Relaxed structures: ZrTiSn2S8

In ZrTiSn2S8, one S atom in 16 (next to 2 Sn and 1 Zr) was replaced by As, Sb or Te. All runs used one cell of 24 atoms, in which the atoms and the lattice relaxed.

ZrTiSn2S8 (P2/m), relaxed in HSE06+D3(BJ) (our DFT code):
{"group": "P2/m", "cell": {"a": 6.236, "b": 3.554, "c": 11.328, "beta": 91.31}, "sites": [["S", "2m", 0.32, 0, 0.876], ["S", "2m", 0.3344, 0, 0.3698], ["S", "2n", 0.154, 0.5, 0.122], ["S", "2n", 0.1664, 0.5, 0.6313], ["Sn", "1e", 0.5, 0.5, 0], ["Sn", "1h", 0.5, 0.5, 0.5], ["Ti", "1a", 0, 0, 0], ["Zr", "1c", 0, 0, 0.5]]}

ZrTiSn2S8 (P2/m), relaxed in LDA (CP2K):
{"group": "P2/m", "cell": {"a": 6.274, "b": 3.545, "c": 11.011, "beta": 91.95}, "sites": [["S", "2m", 0.3111, 0, 0.8729], ["S", "2m", 0.3271, 0, 0.3662], ["S", "2n", 0.1554, 0.5, 0.1249], ["S", "2n", 0.1666, 0.5, 0.6347], ["Sn", "1e", 0.5, 0.5, 0], ["Sn", "1h", 0.5, 0.5, 0.5], ["Ti", "1a", 0, 0, 0], ["Zr", "1c", 0, 0, 0.5]]}

As substituting for S (next to 2 Sn and 1 Zr) in ZrTiSn2S8 (P2/m), 1 in 16, relaxed in r2SCAN+D3(BJ) (our DFT code):
24
Lattice="0 7.1985 0 -6.335 3.5993 -0.0695 0.1253 3.5993 11.7163" pbc="T T T"
Ti -6.328 3.599 -0.067
Ti -6.323 7.199 -0.064
S -4.282 3.599 1.35
S -4.283 7.199 1.347
S -0.964 1.804 1.362
S -0.964 5.395 1.362
S -5.208 5.403 4.261
S -5.208 8.994 4.261
S -2.213 3.599 4.379
S -2.04 7.199 4.372
Zr -0.049 3.599 5.625
Zr -6.234 10.798 5.721
Sn -3.123 5.449 5.922
Sn -3.123 8.948 5.922
S -0.863 5.357 7.298
S -0.863 9.04 7.298
S -4.212 10.798 7.316
As -4.231 7.199 7.585
S -1.901 7.199 10.272
S -5.237 8.993 10.28
S -1.902 10.798 10.274
S -5.237 12.603 10.28
Sn -3.031 5.399 11.669
Sn -3.031 8.998 11.669

As substituting for S (next to 2 Sn and 1 Zr) in ZrTiSn2S8 (P2/m), 1 in 16, relaxed in rVV10 (our DFT code):
24
Lattice="0 7.3157 0 -6.5273 3.6579 -0.0981 0.1852 3.6579 11.4292" pbc="T T T"
Ti -0.022 3.658 0.031
S -0.965 1.843 1.336
S -4.452 3.658 1.331
S -0.965 5.473 1.336
S -4.474 7.316 1.286
S -5.326 5.52 4.132
S -5.326 9.111 4.132
S -2.262 3.658 4.22
S -2.036 7.316 4.232
Zr -0.092 3.658 5.467
Zr -6.379 10.974 5.52
Sn -3.155 5.537 5.838
Sn -3.155 9.094 5.838
S -0.843 5.447 7.163
S -0.843 9.185 7.163
S -4.377 10.974 7.192
As -4.447 7.316 7.489
S -1.849 7.316 9.927
S -5.326 9.108 9.921
S -5.326 12.84 9.921
S -1.841 10.974 9.96
Sn -3.071 5.496 11.332
Ti -6.313 7.316 11.303
Sn -3.071 9.135 11.332

As substituting for S (next to 2 Sn and 1 Zr) in ZrTiSn2S8 (P2/m), 1 in 16, relaxed in HSE06+D3(BJ) (our DFT code):
24
Lattice="0 7.1334 0 -6.2127 3.5667 -0.0676 0.1228 3.5667 11.3951" pbc="T T T"
Ti -0.009 3.567 0.043
S -4.202 3.567 1.347
S -4.199 7.133 1.35
S -0.954 1.784 1.377
S -0.954 5.349 1.377
S -5.104 5.342 4.083
S -5.104 8.924 4.083
S -2.176 3.567 4.215
S -2.004 7.133 4.215
Zr -0.033 3.567 5.438
Zr -6.104 10.7 5.57
Sn -3.068 5.401 5.759
Sn -3.068 8.866 5.759
S -0.806 5.291 7.138
S -0.806 8.975 7.138
S -4.111 10.7 7.153
As -4.123 7.133 7.436
S -1.874 7.133 9.95
S -5.162 8.918 9.966
S -1.879 10.7 9.954
S -5.162 12.482 9.966
Sn -2.983 5.352 11.344
Ti -6.086 7.133 11.321
Sn -2.983 8.915 11.344

As substituting for S (next to 2 Sn and 1 Zr) in ZrTiSn2S8 (P2/m), 1 in 16, relaxed in LDA (CP2K) (doubtful: it relaxed to a cell whose proportions differ from the given one's by over 8%):
24
Lattice="0 7.1186 0 -6.3653 3.5593 -0.1799 0.3397 3.5593 10.8408" pbc="T T T"
Ti -6.325 3.559 -0.16
S -4.362 7.119 1.134
S -4.317 3.559 1.228
S -0.903 1.812 1.279
S -0.903 5.306 1.279
S -5.122 5.371 3.824
S -5.122 8.866 3.824
S -2.145 3.559 3.962
S -1.97 7.119 3.977
Zr -0.026 3.559 5.236
Zr -6.193 10.678 5.154
Sn -3.024 5.373 5.542
Sn -3.024 8.864 5.542
S -4.255 10.678 6.825
S -0.82 5.319 6.852
S -0.82 8.918 6.852
As -4.377 7.119 7.079
S -4.955 8.804 9.244
S -4.955 12.552 9.244
S -1.57 7.119 9.323
S -1.563 10.678 9.374
Ti -6.017 10.678 10.611
Sn -2.783 5.351 10.683
Sn -2.783 8.886 10.683

Sb substituting for S (next to 2 Sn and 1 Zr) in ZrTiSn2S8 (P2/m), 1 in 16, relaxed in r2SCAN+D3(BJ) (our DFT code):
24
Lattice="0 7.212 0 -6.5347 3.606 -0.2023 0.3592 3.606 11.8815" pbc="T T T"
Ti -6.339 7.212 -0.174
Ti -6.253 3.606 0.066
S -4.283 7.212 1.098
S -4.239 3.606 1.284
S -0.835 1.82 1.358
S -0.835 5.392 1.358
S -5.301 5.451 4.149
S -5.301 8.973 4.149
S -2.402 3.606 4.345
S -1.906 7.212 4.423
Zr -0.238 3.606 5.326
Zr -6.334 10.818 5.516
Sn -3.328 5.542 5.946
Sn -3.328 8.882 5.946
S -0.821 5.287 7.212
S -0.821 9.137 7.212
S -4.479 10.818 7.27
Sb -5.879 7.212 8.468
S -1.371 7.212 10.378
S -4.91 8.97 10.364
S -1.264 10.818 10.392
S -4.91 12.666 10.364
Sn -2.631 5.46 11.749
Sn -2.631 8.964 11.749

Sb substituting for S (next to 2 Sn and 1 Zr) in ZrTiSn2S8 (P2/m), 1 in 16, relaxed in rVV10 (our DFT code):
24
Lattice="0 7.3334 0 -6.6746 3.6667 -0.2259 0.4083 3.6667 11.9288" pbc="T T T"
Ti -6.478 7.333 -0.16
Ti -6.388 3.667 0.096
S -4.423 7.333 1.126
S -4.371 3.667 1.324
S -0.824 1.85 1.399
S -0.824 5.483 1.399
S -5.419 5.556 4.123
S -5.419 9.111 4.123
S -2.419 3.667 4.275
S -1.904 7.333 4.381
Zr -0.254 3.667 5.32
Zr -6.458 11 5.477
Sn -3.364 5.614 5.933
Sn -3.364 9.052 5.933
S -0.808 5.378 7.216
S -0.808 9.288 7.216
S -4.6 11 7.28
Sb -5.952 7.333 8.511
S -1.307 7.333 10.417
S -4.985 9.124 10.39
S -1.212 11 10.44
S -4.985 12.876 10.39
Sn -2.651 5.558 11.8
Sn -2.651 9.109 11.8

Sb substituting for S (next to 2 Sn and 1 Zr) in ZrTiSn2S8 (P2/m), 1 in 16, relaxed in HSE06+D3(BJ) (our DFT code):
24
Lattice="0 7.1151 0 -6.4379 3.5575 -0.2448 0.4412 3.5575 11.5536" pbc="T T T"
Ti -6.217 7.115 -0.202
Ti -6.142 3.558 0.022
S -4.196 7.115 1.094
S -4.164 3.558 1.267
S -0.801 1.803 1.375
S -0.801 5.312 1.375
S -5.185 5.375 3.931
S -5.185 8.855 3.931
S -2.386 3.558 4.171
S -1.873 7.115 4.246
Zr -0.228 3.558 5.121
Zr 0.21 7.115 5.535
Sn -3.288 5.473 5.778
Sn -3.288 8.757 5.778
S -0.79 5.203 7.021
S -0.79 9.027 7.021
S -4.438 10.673 7.082
Sb -5.659 7.115 8.1
S -4.711 8.85 10.027
S -4.711 12.496 10.027
S -1.226 7.115 10.055
S -1.133 10.673 10.103
Sn -2.478 5.384 11.424
Sn -2.478 8.846 11.424

Sb substituting for S (next to 2 Sn and 1 Zr) in ZrTiSn2S8 (P2/m), 1 in 16, relaxed in LDA (CP2K):
24
Lattice="0 7.0898 0 -6.4709 3.5449 -0.2292 0.4156 3.5449 11.5254" pbc="T T T"
Ti -6.304 7.09 -0.135
Ti -6.213 3.545 0.076
S -4.285 7.09 1.111
S -4.223 3.545 1.284
S -0.824 1.792 1.406
S -0.824 5.297 1.406
S -5.212 5.359 3.926
S -5.212 8.821 3.926
S -2.335 3.545 4.101
S -1.872 7.09 4.208
Zr -0.21 3.545 5.142
Zr -6.257 10.635 5.279
Sn -3.263 5.421 5.708
Sn -3.263 8.759 5.708
S -0.796 5.215 6.981
S -0.796 8.965 6.981
S -4.452 10.635 7.049
Sb -5.649 7.09 8.139
S -1.261 7.09 10.049
S -4.817 8.829 10.037
S -4.817 12.44 10.037
S -1.169 10.635 10.104
Sn -2.541 5.363 11.401
Sn -2.541 8.817 11.401

Te substituting for S (next to 2 Sn and 1 Zr) in ZrTiSn2S8 (P2/m), 1 in 16, relaxed in r2SCAN+D3(BJ) (our DFT code):
24
Lattice="0 7.2456 0 -6.3767 3.6228 -0.0901 0.1601 3.6228 11.9132" pbc="T T T"
Sn -3.17 1.823 -0.017
Sn -3.17 5.423 -0.017
Ti -0.056 3.623 0.22
S -0.97 1.792 1.412
S -4.311 3.623 1.37
S -0.97 5.453 1.412
S -4.299 7.246 1.369
S -5.229 5.442 4.332
S -5.229 9.049 4.332
S -2.16 3.623 4.358
S -2.056 7.246 4.406
Zr -0.036 3.623 5.735
Zr -6.282 10.868 5.791
Sn -3.108 5.441 5.881
Sn -3.108 9.05 5.881
S -0.939 5.41 7.323
S -0.939 9.081 7.323
S -4.196 10.868 7.302
Te -4.226 7.246 7.715
S -1.837 7.246 10.536
S -5.233 9.073 10.518
S -1.872 10.868 10.519
S -5.233 12.664 10.518
Ti -6.131 7.246 11.748

Te substituting for S (next to 2 Sn and 1 Zr) in ZrTiSn2S8 (P2/m), 1 in 16, relaxed in rVV10 (our DFT code):
24
Lattice="0 7.3433 0 -6.5266 3.6716 -0.1056 0.1953 3.6716 11.7296" pbc="T T T"
Sn -3.234 1.855 -0.029
Sn -3.234 5.488 -0.029
Ti -0.067 3.672 0.224
S -0.968 1.824 1.42
S -4.444 3.672 1.374
S -0.968 5.519 1.42
S -4.442 7.343 1.353
S -2.184 3.672 4.231
S -5.36 5.527 4.236
S -5.36 9.16 4.236
S -2.039 7.343 4.285
Zr -0.066 3.672 5.643
Zr -6.406 11.015 5.707
Sn -3.165 5.522 5.777
Sn -3.165 9.164 5.777
S -4.32 11.015 7.237
S -0.937 5.481 7.258
S -0.937 9.206 7.258
Te -4.345 7.343 7.665
S -1.799 7.343 10.313
S -5.326 9.179 10.287
S -1.837 11.015 10.308
S -5.326 12.851 10.287
Ti -6.24 7.343 11.523

Te substituting for S (next to 2 Sn and 1 Zr) in ZrTiSn2S8 (P2/m), 1 in 16, relaxed in HSE06+D3(BJ) (our DFT code):
24
Lattice="0 7.1549 0 -6.2926 3.5775 -0.0922 0.1681 3.5775 11.4786" pbc="T T T"
Sn -3.132 1.79 -0.037
Sn -3.132 5.364 -0.037
Ti -0.024 3.577 0.155
S -0.953 1.772 1.406
S -4.243 3.577 1.351
S -0.953 5.383 1.406
S -4.23 7.155 1.36
S -2.125 3.577 4.147
S -5.165 5.372 4.119
S -5.165 8.937 4.119
S -2.016 7.155 4.191
Zr -0.029 3.577 5.556
Zr -6.191 10.732 5.593
Sn -3.064 5.374 5.655
Sn -3.064 8.936 5.655
S -0.923 5.344 7.124
S -0.923 8.966 7.124
S -4.126 10.732 7.09
Te -4.152 7.155 7.476
S -1.801 7.155 10.097
S -5.169 8.959 10.079
S -1.837 10.732 10.069
S -5.169 12.506 10.079
Ti -6.076 7.155 11.384

Te substituting for S (next to 2 Sn and 1 Zr) in ZrTiSn2S8 (P2/m), 1 in 16, relaxed in LDA (CP2K):
24
Lattice="0 7.1264 0 -6.3369 3.5632 -0.1305 0.2443 3.5632 11.2153" pbc="T T T"
Sn -3.141 1.787 -0.054
Ti -6.292 3.563 -0.103
Sn -3.141 5.339 -0.054
Ti -0.023 3.563 0.123
S -4.316 3.563 1.332
S -4.323 7.126 1.31
S -0.948 1.778 1.394
S -0.948 5.349 1.394
S -2.074 3.563 3.978
S -5.178 5.364 3.978
S -1.947 7.126 4.04
S -5.178 8.889 3.978
Zr -0.043 3.563 5.432
Zr -6.194 10.69 5.434
Sn -3.053 5.352 5.483
Sn -3.053 8.901 5.483
S -4.16 10.69 6.931
S -0.905 5.326 6.99
S -0.905 8.926 6.99
Te -4.192 7.126 7.333
S -1.681 7.126 9.812
S -5.104 8.903 9.786
S -1.699 10.69 9.809
S -5.104 12.476 9.786
